Relaxed structures: ZrTi2TaSi8

In ZrTi2TaSi8, every Ti atom was replaced by V, Nb, Hf or W. Each began in the structure of ZrTi2TaSi8, and the atoms and the lattice relaxed within its symmetry.

ZrTi2TaSi8 (C222), relaxed in PBE (VASP):
{"group": "C222", "cell": {"a": 4.9, "b": 8.688, "c": 8.423}, "sites": [["Si", "4i", 0, 0, 0.1651], ["Si", "4j", 0, 0.5, 0.3412], ["Si", "4k", 0.25, 0.25, 0.5938], ["Si", "4k", 0.25, 0.25, 0.9061], ["Ta", "2d", 0, 0, 0.5], ["Ti", "4k", 0.25, 0.25, 0.2526], ["Zr", "2b", 0, 0.5, 0]]}

ZrV2TaSi8 (C222), relaxed in PBE (VASP):
{"group": "C222", "cell": {"a": 4.765, "b": 8.634, "c": 8.348}, "sites": [["Si", "4i", 0, 0, 0.1626], ["Si", "4j", 0, 0.5, 0.3438], ["Si", "4k", 0.25, 0.25, 0.5956], ["Si", "4k", 0.25, 0.25, 0.9019], ["Ta", "2d", 0, 0, 0.5], ["V", "4k", 0.25, 0.25, 0.2528], ["Zr", "2b", 0, 0.5, 0]]}

ZrHf2TaSi8 (C222), relaxed in r2SCAN (VASP):
{"group": "C222", "cell": {"a": 4.999, "b": 8.797, "c": 8.557}, "sites": [["Hf", "4k", 0.25, 0.25, 0.2523], ["Si", "4i", 0, 0, 0.159], ["Si", "4j", 0, 0.5, 0.3471], ["Si", "4k", 0.25, 0.25, 0.5964], ["Si", "4k", 0.25, 0.25, 0.9037], ["Ta", "2d", 0, 0, 0.5], ["Zr", "2b", 0, 0.5, 0]]}

ZrHf2TaSi8 (C222), relaxed in PBE (VASP):
{"group": "C222", "cell": {"a": 5.021, "b": 8.846, "c": 8.576}, "sites": [["Hf", "4k", 0.25, 0.25, 0.2522], ["Si", "4i", 0, 0, 0.1594], ["Si", "4j", 0, 0.5, 0.3461], ["Si", "4k", 0.25, 0.25, 0.5955], ["Si", "4k", 0.25, 0.25, 0.9048], ["Ta", "2d", 0, 0, 0.5], ["Zr", "2b", 0, 0.5, 0]]}

ZrW2TaSi8 (C222), relaxed in r2SCAN (VASP):
{"group": "C222", "cell": {"a": 4.736, "b": 8.57, "c": 8.61}, "sites": [["Si", "4i", 0, 0, 0.1529], ["Si", "4j", 0, 0.5, 0.3515], ["Si", "4k", 0.25, 0.25, 0.5966], ["Si", "4k", 0.25, 0.25, 0.8922], ["Ta", "2d", 0, 0, 0.5], ["W", "4k", 0.25, 0.25, 0.2562], ["Zr", "2b", 0, 0.5, 0]]}

ZrW2TaSi8 (C222), relaxed in PBE (VASP):
{"group": "C222", "cell": {"a": 4.768, "b": 8.636, "c": 8.588}, "sites": [["Si", "4i", 0, 0, 0.1536], ["Si", "4j", 0, 0.5, 0.3503], ["Si", "4k", 0.25, 0.25, 0.596], ["Si", "4k", 0.25, 0.25, 0.8954], ["Ta", "2d", 0, 0, 0.5], ["W", "4k", 0.25, 0.25, 0.2551], ["Zr", "2b", 0, 0.5, 0]]}

ZrHf2TaSi8 (C222), held on the lattice of ZrTi2TaSi8, relaxed in r2SCAN (VASP):
{"group": "C222", "cell": {"a": 4.879, "b": 8.646, "c": 8.402}, "sites": [["Hf", "4k", 0.25, 0.25, 0.2521], ["Si", "4i", 0, 0, 0.1595], ["Si", "4j", 0, 0.5, 0.346], ["Si", "4k", 0.25, 0.25, 0.5954], ["Si", "4k", 0.25, 0.25, 0.9051], ["Ta", "2d", 0, 0, 0.5], ["Zr", "2b", 0, 0.5, 0]]}

ZrHf2TaSi8 (C222), held on the lattice of ZrTi2TaSi8, relaxed in PBE (VASP):
{"group": "C222", "cell": {"a": 4.9, "b": 8.688, "c": 8.423}, "sites": [["Hf", "4k", 0.25, 0.25, 0.252], ["Si", "4i", 0, 0, 0.1597], ["Si", "4j", 0, 0.5, 0.3452], ["Si", "4k", 0.25, 0.25, 0.5948], ["Si", "4k", 0.25, 0.25, 0.906], ["Ta", "2d", 0, 0, 0.5], ["Zr", "2b", 0, 0.5, 0]]}
